Computed properties of VZrTi2N4 (P4/mmm)

VZrTi2N4 was built from HfZrTi2N4 (P4/mmm; itself made from HfTiN2 by substitution) by replacing Hf by V.

Our DFT code relaxed the cell in r2SCAN, with our DFT code's soft PAW datasets, plane waves to 500 eV, Gaussian smearing of 0.1 eV. A copy was also relaxed with PBEsol (our DFT code) and the machine-learned potential PET-OMat-S.

Computing times, on virtual CPUs of a shared Intel Xeon (Granite Rapids) server
Method | k-points | One run
r2SCAN (our DFT code) | 12×12×4 | 63 s on 1 CPU
r2SCAN (VASP) | 12×12×4 | not given
PBEsol (our DFT code) | 12×12×4 | 30 s on 1 CPU
TPSS (VASP) | 12×12×4 | not given
PET-OMat-S | n/a | under 1 s on 1 CPU
One run is the wall time to compute the 8-atom cell from scratch, at fixed geometry with those k-points, plus any analysis of its bands, orbitals and charges, which differs between methods.

A machine-learned potential finds that this structure, once disturbed, distorts and gains at least 6 meV per atom. The density of states is a broadened average over interpolated bands, and can be 20% or more from the value at the Fermi level itself.

data_VZrTi2N4
_symmetry_space_group_name_H-M 'P4/mmm'
_symmetry_Int_Tables_number 123
_cell_length_a 3.06
_cell_length_b 3.06
_cell_length_c 8.617
_cell_angle_alpha 90
_cell_angle_beta 90
_cell_angle_gamma 90
loop_
_atom_site_label
_atom_site_fract_x
_atom_site_fract_y
_atom_site_fract_z
N1 0 0 0.2413
N2 0.5 0.5 0
N3 0.5 0.5 0.5
Ti1 0.5 0.5 0.2292
Zr1 0 0 0.5
V1 0 0 0

At 0 K, PBEsol finds no imaginary vibration at the zone centre, though PET-OMat-S finds it unstable, with imaginary vibration in a supercell of 32 atoms (down to 139i cm⁻¹).

Property | r2SCAN | PBEsol | PET-OMat-S
Formation energy (eV/atom) | −1.684 | −1.662 | −1.549
Volume per atom (Å³) | 10.09 | 9.86 | 10.22
Bulk modulus (GPa) | n/a | 282 | 249
Density of states at E_F (states/eV per atom) | 0.50 | 0.51 | n/a
Shear modulus (GPa) | n/a | 177 | 140
Debye temperature from elasticity (K) | n/a | 824 | 738
Highest phonon at Γ (cm⁻¹) | n/a | 665 | 633

It has no band gap in r2SCAN, and the states at the Fermi level are mainly V d and Ti d.